Relaxed structures: KCNS

Films of KCNS with (010) faces were cut to different thicknesses. Each has the bulk's composition, and bare surfaces. The in-plane lattice was held at the bulk's, and all atoms relaxed.

KCNS (Pbcm), relaxed in r2SCAN (VASP):
{"group": "Pbcm", "cell": {"a": 6.693, "b": 6.658, "c": 7.5}, "sites": [["C", "4d", 0.2319, 0.711, 0.75], ["K", "4c", 0.1956, 0.25, 0], ["N", "4d", 0.1102, 0.5816, 0.75], ["S", "4d", 0.3979, 0.6113, 0.25]]}

KCNS (Pbcm), relaxed in PBEsol (GPAW):
{"group": "Pbcm", "cell": {"a": 6.647, "b": 6.56, "c": 7.463}, "sites": [["C", "4d", 0.2332, 0.7119, 0.75], ["K", "4c", 0.1962, 0.25, 0], ["N", "4d", 0.1094, 0.5808, 0.75], ["S", "4d", 0.4019, 0.6074, 0.25]]}

The (010) surface of KCNS (Pbcm), 6.6 Å film, relaxed in r2SCAN (VASP):
16
Lattice="7.4998 0 0 0 6.6924 0 0 0 18.5057" pbc="T T F"
S 1.875 2.864 6.465
N 5.625 0.358 6.825
C 5.625 1.368 7.433
C 1.875 1.707 7.593
K 0.009 5.306 7.83
K 3.741 5.306 7.83
N 1.875 0.831 8.401
S 5.625 2.713 8.362
S 1.875 3.979 10.144
N 5.625 5.861 10.105
K 3.759 1.387 10.676
K 7.491 1.387 10.676
C 5.625 4.986 10.913
C 1.875 5.325 11.072
N 1.875 6.334 11.681
S 5.625 3.829 12.041

The (010) surface of KCNS (Pbcm), 6.6 Å film, relaxed in PBEsol (GPAW):
16
Lattice="7.4638 0 0 0 6.6475 0 0 0 18.5057" pbc="T T F"
S 1.866 2.9 6.48
N 5.598 0.336 6.857
C 5.598 1.354 7.46
C 1.866 1.718 7.596
K 0.007 5.267 7.848
K 3.725 5.267 7.848
N 1.866 0.825 8.39
S 5.598 2.709 8.39
S 1.866 3.938 10.116
N 5.598 5.823 10.116
K 3.738 1.38 10.658
K 7.457 1.38 10.658
C 5.598 4.929 10.909
C 1.866 5.293 11.046
N 1.866 6.312 11.648
S 5.598 3.748 12.026

The (010) surface of KCNS (Pbcm), 9.9 Å film, relaxed in r2SCAN (VASP):
24
Lattice="7.4998 0 0 0 6.6924 0 0 0 21.7906" pbc="T T F"
S 1.875 2.779 6.493
N 5.625 0.468 6.728
C 5.625 1.439 7.397
C 1.875 1.655 7.656
K 3.763 5.371 7.688
K 7.487 5.371 7.688
S 5.625 2.729 8.4
N 1.875 0.804 8.49
S 1.875 3.993 9.93
N 5.625 5.998 9.895
C 5.625 5.147 10.72
K 0 1.388 10.895
K 3.75 1.388 10.895
C 1.875 5.147 11.071
S 5.625 3.993 11.86
N 1.875 5.998 11.896
N 5.625 0.804 13.301
S 1.875 2.729 13.39
C 5.625 1.655 14.134
K 0.013 5.371 14.102
K 3.737 5.371 14.102
C 1.875 1.439 14.393
N 1.875 0.468 15.062
S 5.625 2.779 15.297

The (010) surface of KCNS (Pbcm), 9.9 Å film, relaxed in PBEsol (GPAW):
24
Lattice="7.4638 0 0 0 6.6475 0 0 0 21.7906" pbc="T T F"
S 1.866 2.825 6.525
N 5.598 0.447 6.789
C 5.598 1.427 7.454
C 1.866 1.663 7.665
K 3.749 5.33 7.732
K 7.446 5.33 7.732
N 1.866 0.786 8.476
S 5.598 2.726 8.46
S 1.866 3.928 9.911
N 5.598 5.957 9.92
C 5.598 5.093 10.738
K 0 1.38 10.895
K 3.732 1.38 10.895
C 1.866 5.093 11.053
S 5.598 3.928 11.88
N 1.866 5.957 11.87
N 5.598 0.786 13.315
S 1.866 2.726 13.331
C 5.598 1.663 14.126
K 0.017 5.33 14.058
K 3.715 5.33 14.058
C 1.866 1.427 14.337
N 1.866 0.447 15.002
S 5.598 2.825 15.265

The (010) surface of KCNS (Pbcm), 13.1 Å film, relaxed in r2SCAN (VASP):
32
Lattice="7.4998 0 0 0 6.6924 0 0 0 25.0755" pbc="T T F"
S 1.875 2.797 6.485
N 5.625 0.451 6.683
C 5.625 1.423 7.352
C 1.875 1.667 7.642
K 3.764 5.359 7.668
K 7.485 5.359 7.668
S 5.625 2.715 8.354
N 1.875 0.81 8.469
N 5.625 5.946 9.844
S 1.875 4.044 9.955
C 5.625 5.115 10.691
K 3.758 1.343 10.806
K 7.491 1.343 10.806
C 1.875 5.171 11.126
S 5.625 3.992 11.859
N 1.875 5.996 11.977
N 5.625 0.697 13.099
S 1.875 2.7 13.217
C 5.625 1.521 13.95
K 0.009 5.35 14.27
K 3.741 5.35 14.27
C 1.875 1.577 14.384
S 5.625 2.648 15.121
N 1.875 0.747 15.231
N 5.625 5.882 16.606
S 1.875 3.978 16.722
K 0.014 1.333 17.408
K 3.736 1.333 17.408
C 5.625 5.026 17.433
C 1.875 5.269 17.723
N 1.875 6.241 18.392
S 5.625 3.896 18.591

The (010) surface of KCNS (Pbcm), 13.1 Å film, relaxed in PBEsol (GPAW):
32
Lattice="7.4638 0 0 0 6.6475 0 0 0 25.0755" pbc="T T F"
S 1.866 2.838 6.545
N 5.598 0.434 6.762
C 5.598 1.414 7.426
C 1.866 1.678 7.685
K 3.751 5.322 7.733
K 7.445 5.322 7.733
S 5.598 2.715 8.43
N 1.866 0.8 8.496
N 5.598 5.904 9.883
S 1.866 3.991 9.963
C 5.598 5.067 10.73
K 3.743 1.339 10.826
K 7.453 1.339 10.826
C 1.866 5.13 11.135
S 5.598 3.936 11.903
N 1.866 5.965 11.982
N 5.598 0.683 13.094
S 1.866 2.712 13.173
C 5.598 1.518 13.941
K 0.011 5.309 14.25
K 3.721 5.309 14.25
C 1.866 1.581 14.346
S 5.598 2.657 15.113
N 1.866 0.744 15.193
S 1.866 3.932 16.645
N 5.598 5.848 16.58
K 0.019 1.326 17.342
K 3.713 1.326 17.342
C 5.598 4.969 17.39
C 1.866 5.234 17.65
N 1.866 6.213 18.314
S 5.598 3.81 18.531

The (010) surface of KCNS (Pbcm), 16.4 Å film, relaxed in r2SCAN (VASP):
40
Lattice="7.4998 0 0 0 6.6924 0 0 0 28.3604" pbc="T T F"
S 1.875 2.795 6.464
N 5.625 0.452 6.651
C 5.625 1.423 7.321
C 1.875 1.663 7.619
K 3.764 5.359 7.643
K 7.486 5.359 7.643
S 5.625 2.713 8.325
N 1.875 0.805 8.445
N 5.625 5.957 9.812
S 1.875 4.029 9.935
C 5.625 5.126 10.659
K 3.76 1.352 10.786
K 7.489 1.352 10.786
C 1.875 5.16 11.101
S 5.625 4 11.823
N 1.875 5.991 11.946
N 5.625 0.751 13.061
S 1.875 2.658 13.237
C 5.625 1.557 13.931
K 0 5.408 14.18
K 3.75 5.408 14.18
C 1.875 1.557 14.429
S 5.625 2.658 15.123
N 1.875 0.751 15.3
N 5.625 5.991 16.414
S 1.875 4 16.537
C 5.625 5.16 17.259
K 0.01 1.352 17.574
K 3.74 1.352 17.574
C 1.875 5.126 17.702
S 5.625 4.029 18.425
N 1.875 5.957 18.548
N 5.625 0.805 19.915
S 1.875 2.713 20.036
C 5.625 1.663 20.741
K 0.014 5.359 20.717
K 3.736 5.359 20.717
C 1.875 1.423 21.039
N 1.875 0.452 21.709
S 5.625 2.795 21.897

The (010) surface of KCNS (Pbcm), 16.4 Å film, relaxed in PBEsol (GPAW):
40
Lattice="7.4638 0 0 0 6.6475 0 0 0 28.3604" pbc="T T F"
S 1.866 2.834 6.545
N 5.598 0.434 6.761
C 5.598 1.414 7.424
C 1.866 1.673 7.684
K 3.75 5.321 7.732
K 7.446 5.321 7.732
S 5.598 2.716 8.427
N 1.866 0.793 8.493
N 5.598 5.914 9.875
S 1.866 3.972 9.966
C 5.598 5.076 10.72
K 3.745 1.345 10.83
K 7.45 1.345 10.83
C 1.866 5.115 11.133
S 5.598 3.941 11.89
N 1.866 5.956 11.974
N 5.598 0.737 13.079
S 1.866 2.662 13.218
C 5.598 1.55 13.947
K 0 5.365 14.18
K 3.732 5.365 14.18
C 1.866 1.55 14.413
S 5.598 2.662 15.143
N 1.866 0.737 15.282
N 5.598 5.956 16.386
S 1.866 3.941 16.471
C 5.598 5.115 17.227
K 0.013 1.345 17.53
K 3.719 1.345 17.53
C 1.866 5.076 17.64
S 5.598 3.972 18.395
N 1.866 5.914 18.485
N 5.598 0.793 19.868
S 1.866 2.716 19.933
K 0.018 5.321 20.628
K 3.714 5.321 20.628
C 5.598 1.673 20.677
C 1.866 1.414 20.937
N 1.866 0.434 21.6
S 5.598 2.834 21.815
